Relaxed structures: Mn2GaGe

Films of Mn2GaGe with (110) faces were cut to different thicknesses. Each has the bulk's composition, and bare surfaces. Indices refer to the conventional cell of the ordered crystal (I4mm). The in-plane lattice was held at the bulk's, and all atoms relaxed.

Mn2GaGe (I4mm), spin-polarized, relaxed in r2SCAN:
{"group": "I4mm", "cell": {"a": 2.861, "c": 15.464}, "sites": [["Ga", "2a", 0, 0, 0.3773], ["Ge", "2a", 0, 0, 0.2151], ["Mn", "2a", 0, 0, 0.6065], ["Mn", "2a", 0, 0, 0.9879]]}

The (110) surface of Mn2GaGe (I4mm), 3.8 Å film, spin-polarized, relaxed in r2SCAN:
8
Lattice="7.773 -0.0292 0 -1.0641 3.955 0 0 0 14.9163" pbc="T T F"
Ge 4.312 1.16 5.954
Mn -0.424 2.007 6.513
Mn 4.89 3.436 6.541
Ga 1.935 0.521 6.586
Ga 1.402 2.498 8.331
Mn 0.108 0.029 8.403
Mn 5.422 1.459 8.375
Ge 3.78 3.138 8.962

The (110) surface of Mn2GaGe (I4mm), 3.8 Å film, spin-polarized, relaxed in PBEsol (doubtful):
8
Lattice="7.3754 0.0011 0 -0.9952 3.6989 0 0 0 14.9163" pbc="T T F"
Ge 4.123 1.109 6.197
Ga 1.632 0.439 6.483
Mn 6.785 1.825 6.518
Mn 5.026 3.336 6.599
Mn 5.524 1.486 8.317
Ga 1.135 2.289 8.433
Mn 6.287 3.675 8.398
Ge 3.625 2.959 8.719

The (110) surface of Mn2GaGe (I4mm), 5.7 Å film, spin-polarized, relaxed in r2SCAN:
12
Lattice="7.773 -0.0292 0 -1.0641 3.955 0 0 0 16.8326" pbc="T T F"
Ge 4.244 1.142 6.197
Mn -0.365 2.022 6.447
Mn 5.095 3.492 6.389
Ga 1.813 0.488 6.502
Mn 0.141 0.038 8.416
Mn 5.642 1.518 8.416
Ga 1.227 2.451 8.416
Ge 3.554 3.077 8.416
Ga 1.813 0.488 10.331
Mn -0.365 2.022 10.386
Mn 5.095 3.492 10.444
Ge 4.244 1.142 10.636

The (110) surface of Mn2GaGe (I4mm), 5.7 Å film, spin-polarized, relaxed in PBEsol (doubtful):
12
Lattice="7.3754 0.0011 0 -0.9952 3.6989 0 0 0 16.8326" pbc="T T F"
Ge 4.226 1.137 6.13
Ga 1.531 0.412 6.299
Mn 6.764 1.82 6.563
Mn 5.113 3.359 6.637
Mn 0.026 0.007 8.416
Mn 5.497 1.479 8.416
Ga 1.094 2.278 8.416
Ge 3.437 2.908 8.416
Mn 5.113 3.359 10.196
Mn 6.764 1.82 10.27
Ga 1.531 0.412 10.533
Ge 4.226 1.137 10.703

The (110) surface of Mn2GaGe (I4mm), 7.7 Å film, spin-polarized, relaxed in r2SCAN:
16
Lattice="7.773 -0.0292 0 -1.0641 3.955 0 0 0 18.749" pbc="T T F"
Ge 4.282 1.152 6.038
Mn -0.364 2.023 6.345
Mn 5.083 3.488 6.335
Ga 1.835 0.494 6.42
Mn 0.147 0.04 8.337
Ga 1.206 2.445 8.342
Ge 3.586 3.085 8.341
Mn 5.65 1.52 8.371
Ga 1.738 0.468 10.407
Ge 4.118 1.108 10.408
Mn -0.385 2.017 10.412
Mn 5.118 3.498 10.378
Ga 1.303 2.471 12.329
Mn 0.169 0.045 12.404
Mn 5.615 1.511 12.414
Ge 3.75 3.13 12.711

The (110) surface of Mn2GaGe (I4mm), 7.7 Å film, spin-polarized, relaxed in PBEsol (doubtful):
16
Lattice="7.3754 0.0011 0 -0.9952 3.6989 0 0 0 18.749" pbc="T T F"
Ge 4.25 1.144 6.154
Ga 1.495 0.402 6.3
Mn 6.722 1.809 6.579
Mn 5.187 3.379 6.668
Ga 1.1 2.279 8.322
Ge 3.458 2.914 8.304
Mn 0.014 0.004 8.467
Mn 5.532 1.488 8.468
Mn -0.484 1.853 10.282
Mn 5.034 3.338 10.281
Ga 1.597 0.43 10.427
Ge 3.956 1.064 10.445
Mn 5.685 1.53 12.081
Mn 6.224 3.658 12.17
Ga 0.997 2.252 12.449
Ge 3.753 2.993 12.595
